Computed properties of CrTiTaN3 (P3m1)

CrTiTaN3 was modelled from CrTiNbN3 (P3m1; itself made from TiN by substitution) by replacing Nb by Ta.

Quantum ESPRESSO relaxed the cell in PBE, with GBRV 1.5 ultrasoft PBE pseudopotentials, cutoffs of 50 Ry for the orbitals and 400 Ry for the density, and Gaussian smearing of 0.1 eV. A copy was also relaxed with the machine-learned potential PET-OMat-S and PBEsol (VASP).

Computing times, on virtual CPUs of a shared server
Method | k-points | One run
PBE (Quantum ESPRESSO) | 12×12×2 | 6.8 min on 8 CPUs
PBEsol (VASP) | 12×12×2 | not given
PET-OMat-S | n/a | under 1 s on 1 CPU
One run is the wall time to compute the 12-atom cell from scratch, at fixed geometry with those k-points, plus any analysis of its bands, orbitals and charges, which differs between methods.

A machine-learned potential finds that this structure, once disturbed, distorts and gains at least 15 meV per atom. The properties listed below are for a state without spin. A further run found that under PBE a magnetic state lies lower, so the missing moment comes from the set-up and isn't that functional's prediction. The density of states is a broadened average over interpolated bands, and can be 20% or more from the value at the Fermi level itself.

The crystal is trigonal (P3m1). Its primitive cell in POSCAR format:
CrTiTaN3
1.0
-1.5045 -2.6058 0
3.009 0 0
0 0 14.7156
N Ti Cr Ta
6 2 2 2
Direct
0.6667 0.3333 0.085
0 0 0.2608
0.3333 0.6667 0.4202
0.6667 0.3333 0.5838
0 0 0.7381
0.3333 0.6667 0.9021
0 0 0.5022
0.6667 0.3333 0.817
0.6667 0.3333 0.3548
0.3333 0.6667 0.6667
0 0 0.9939
0.3333 0.6667 0.1753

At 0 K, PET-OMat-S finds it unstable, with imaginary vibration in a supercell of 48 atoms (down to 170i cm⁻¹).

Property | PBE | PET-OMat-S | PBEsol
Formation energy (eV/atom) | −0.940 | −1.052 | −1.127
Volume per atom (Å³) | 9.62 | 9.71 | 9.35
Bulk modulus (GPa) | n/a | 255 | n/a
Density of states within 0.4 eV of E_F (states/eV per atom) | 0.79 | n/a | 0.78

It has no band gap in PBE, and the states at the Fermi level are mainly Cr d.